Relaxed structures: BeSiN2

In BeSiN2, one Si atom in 8 was replaced by Mn, Ni or Pt. All runs used one cell of 32 atoms, in which the atoms and the lattice relaxed.

Mn substituting for Si in BeSiN2 (Pna21), 1 in 8, spin-polarized, relaxed in HSE06:
32
Lattice="-5.0247 -0.0236 -4.6596 5.0146 0.0181 -4.6489 -0.019 -5.733 4.6509" pbc="T T T"
Be -0.44 -0.718 -6.991
N -0.537 -3.643 -5.248
N 2.229 -2.113 -5.239
N -0.488 -0.686 -5.238
Mn 0.45 -2.169 -4.727
Si -2.121 -0.727 -4.659
Si 2.969 -0.69 -4.655
Be 0.385 -5.022 -4.648
N 0.403 -5.005 -2.889
N -2.105 -3.618 -2.89
N 2.907 -3.596 -2.899
N -4.641 -2.199 -2.891
N 0.392 -2.171 -2.883
N -2.117 -0.706 -2.916
N 2.907 -0.682 -2.905
Si -2.969 -5.025 -2.333
Si 2.05 -5.008 -2.331
Si -0.458 -3.599 -2.335
Be -2.902 -2.161 -2.327
Be 2.086 -2.138 -2.334
Be -0.417 -0.712 -2.332
N -2.947 -5.027 -0.586
N 2.07 -5.034 -0.584
N -0.394 -3.575 -0.584
N 2.061 -2.124 -0.555
N -0.397 -0.715 -0.553
Be 0.404 -5.02 0.002
Be -2.08 -3.595 -0.003
Be 2.881 -3.585 0.003
Si 0.419 -2.149 0.003
N 0.408 -5.001 1.764
Si -0.471 -3.602 2.317
